Crystal record: ZnCdMn4S8 (F-43m)

This crystal was modelled from ZnMn2Te4 (Fd-3m) by replacing Te by S, then replacing 50% of the Zn by Cd in an ordered pattern.

Method
PBE: plane-wave DFT (VASP), gave the structure
SevenNet-l3i5: machine-learned potential, relaxed for itself

Computing times, on virtual CPUs of a shared server
Method | k-points | One run
PBE (VASP) | 6×6×6 | 4.7 min on 12 CPUs
SevenNet-l3i5 | n/a | 1.2 s on 1 CPU
One run is the wall time to compute the 14-atom cell from scratch, at fixed geometry with those k-points, plus any analysis of its bands, orbitals and charges, which differs between methods.

The density of states is a broadened average over interpolated bands, and can be 20% or more from the value at the Fermi level itself. The formation energy's elemental references include antiferromagnetic fcc Mn and the S8 molecule. Bulk ZnCdMn4S8 was computed with parallel spins. At its relaxed geometry under PBE, one antiparallel start ends within 15 meV per magnetic atom, so the true order is left open.

Structure
data_ZnCdMn4S8
_symmetry_space_group_name_H-M 'F-43m'
_symmetry_Int_Tables_number 216
_cell_length_a 9.947
_cell_length_b 9.947
_cell_length_c 9.947
_cell_angle_alpha 90
_cell_angle_beta 90
_cell_angle_gamma 90
loop_
_atom_site_label
_atom_site_fract_x
_atom_site_fract_y
_atom_site_fract_z
Mn1 0.126 0.126 0.874
Cd1 0.25 0.25 0.25
Zn1 0 0 0.5
S1 0.107 0.107 0.107
S2 0.1374 0.1374 0.6374

Stability
At 0 K, SevenNet-l3i5 finds no imaginary vibration at the zone centre.

Properties
Property | Method and value
Formation energy (eV/atom) | PBE gives −0.553, SevenNet-l3i5 gives −0.582
Spin moment per atom (μB) | PBE gives 0.58
Volume per atom (Å³) | PBE gives 17.58, SevenNet-l3i5 gives 17.52
Bulk modulus (GPa) | SevenNet-l3i5 gives 80
Density of states within 0.4 eV of E_F (states/eV per atom) | PBE gives 0.62

It has no band gap in PBE, and the states at the Fermi level are mainly Mn d.